Relaxed structures: LiCa4GaAs4

Films of LiCa4GaAs4 with (010) faces were cut to different thicknesses. Each has the bulk's composition, and bare surfaces. Indices refer to the conventional cell of the ordered crystal (Cm). The in-plane lattice was held at the bulk's, and all atoms relaxed.

The (010) surface of LiCa4GaAs4 (Cm), 4.2 Å film, relaxed in PBE:
20
Lattice="7.2277 -0.0003 0 -0.0852 16.0289 0 0 0 15.1187" pbc="T T F"
As 6.889 9.341 4.967
Li 6.41 6.706 5.446
As 3.857 6.7 5.632
Ga 4.647 8.97 5.588
Ca 6.117 11.583 6.558
Ca 1.683 8.312 6.749
Ca 2.451 4.648 6.874
Ca 5.153 15.661 6.921
As 0.196 14.038 7.21
As 3.818 2.198 7.494
As 3.776 10.212 7.624
As 0.238 6.024 7.909
Ca 5.196 7.647 8.198
Ca 2.409 12.662 8.245
Ca 1.726 0.297 8.37
Ca 6.16 3.569 8.56
Ga 4.689 0.956 9.531
As 3.814 14.714 9.487
Li 6.367 14.721 9.673
As 6.931 1.326 10.152

The (010) surface of LiCa4GaAs4 (Cm), 6.4 Å film, relaxed in PBE:
30
Lattice="7.2277 -0.0003 0 -0.0852 16.0289 0 0 0 17.2375" pbc="T T F"
Ca 1.409 11.075 5.89
Li 0.364 7.314 6.147
As 2.864 7.78 6.15
As 0.416 13.648 6.309
As 3.808 2.298 6.398
Ca 5.667 15.554 6.54
As 6.471 9.51 6.646
Ca 6.279 3.586 6.837
Ga 4.115 9.678 6.762
Ca 1.947 15.993 6.769
Ga 4.482 1.348 8.619
As -0.002 1.441 8.619
Ca 2.338 3.696 8.619
As 0.045 5.632 8.619
Ca 5.03 7.473 8.619
Ca 1.359 8.649 8.619
As 3.12 11.161 8.619
Ca 6.055 11.997 8.619
Li 1.715 13.36 8.619
As 3.887 14.861 8.619
Ca 6.279 3.586 10.4
Ga 4.115 9.678 10.476
Ca 1.947 15.993 10.469
As 6.471 9.51 10.591
Ca 5.667 15.554 10.697
As 3.808 2.298 10.839
As 0.416 13.648 10.929
Li 0.364 7.314 11.091
As 2.864 7.78 11.088
Ca 1.409 11.075 11.347

The (010) surface of LiCa4GaAs4 (Cm), 8.5 Å film, relaxed in PBE:
40
Lattice="7.2277 -0.0003 0 -0.0852 16.0289 0 0 0 19.3562" pbc="T T F"
Li 0.584 6.946 6.242
As -0.034 13.675 6.279
As 3.564 2.354 6.35
As 3.223 7.092 6.51
Ca 5.174 15.57 6.547
Ca 1.562 0.228 6.621
Ga 4.455 9.131 6.645
As 6.812 9.338 6.59
Ca 2.421 12.533 6.838
Ca 6.228 3.372 6.855
Ca 2.812 4.702 8.326
As 0.049 5.365 8.469
Ca 6.349 11.535 8.513
As 6.748 1.131 8.568
Ga 4.128 1.416 8.57
Ca 1.576 8.461 8.598
As 3.143 14.916 8.583
As 3.489 10.694 8.723
Li 0.456 14.474 8.67
Ca 5.333 7.353 8.758
As 3.531 2.68 10.633
Ca 5.291 15.367 10.598
Li 0.498 6.46 10.687
Ca 1.618 0.447 10.758
Ca 6.392 3.52 10.843
As 3.186 6.901 10.773
As 6.705 9.145 10.788
Ga 4.085 9.43 10.786
As 0.006 13.379 10.888
Ca 2.77 12.716 11.03
Ca 2.463 4.519 12.518
Ca 6.185 11.386 12.501
Ga 4.497 1.117 12.711
Ca 1.52 8.243 12.735
As 6.854 1.324 12.767
Ca 5.217 7.556 12.809
As 3.18 15.106 12.846
As 3.521 10.369 13.006
As 0.009 5.66 13.077
Li 0.542 14.961 13.114
